Cr7Sn (I4/mmm)

This crystal was modelled from Fe7Ga (I4/mmm) by replacing Fe by Cr, then replacing Ga by Sn.

We optimised the atoms and lattice with plane-wave PBEsol, keeping the symmetry. For comparison we relaxed it with the machine-learned potential SevenNet-0.

Computing times, on virtual CPUs of a shared AMD EPYC server
Method | k-points | One run
PBEsol | 10×10×10 | 2.4 min on 1 CPU
r2SCAN | 10×10×10 | 1.8 min on 1 CPU
SevenNet-0 | n/a | under 1 s on 1 CPU
PBEsol+DMFT (w2dynamics) | 10×10×10 | not given
One run is the wall time to compute the 8-atom cell from scratch, at fixed geometry with those k-points, plus any analysis of its bands, orbitals and charges, which differs between methods. DMFT's k-points and times are for primitive cells, which can have fewer atoms, and one run covers its bands and all the iterations of its loop.

Bulk Cr7Sn was computed with parallel spins. At its relaxed geometry under PBEsol, one antiparallel start ends about 20 meV per magnetic atom higher, and no other order was tried.

The crystal is tetragonal (I4/mmm). Its primitive cell in POSCAR format:
Cr7Sn
1.0
0 -4.0847 0
-4.0847 0 0
2.0423 -2.0423 -5.9666
Cr Sn
7 1
Direct
0 0 0
0.2518 0.7482 0.4964
0.7482 0.2518 0.5036
0.637 0.863 0.7259
0.363 0.137 0.2741
0.137 0.363 0.7259
0.863 0.637 0.2741
0.5 0.5 0

At 0 K, PBEsol finds no imaginary vibration at the zone centre. In PBEsol it is unstable against its elements.

Formation energy (eV/atom): SevenNet-0 gives 0.105
Volume per atom (Å³): SevenNet-0 gives 12.95
Bulk modulus (GPa): SevenNet-0 gives 183

The hybrid HSE06 in a DFT program has no result, as its electronic state failed the program's own checks. The hybrid HSE12 in a DFT program has no result, as its electronic state failed the program's own checks. Dynamical mean-field theory (PBEsol+DMFT in w2dynamics; U = 4.5 eV and J = 0.7 eV on Cr d) describes the paramagnet at 600 K. Such results depend on U and J. The paramagnet is a Fermi liquid. It has a mass enhancement of 1.4 and no large unscreened d moment.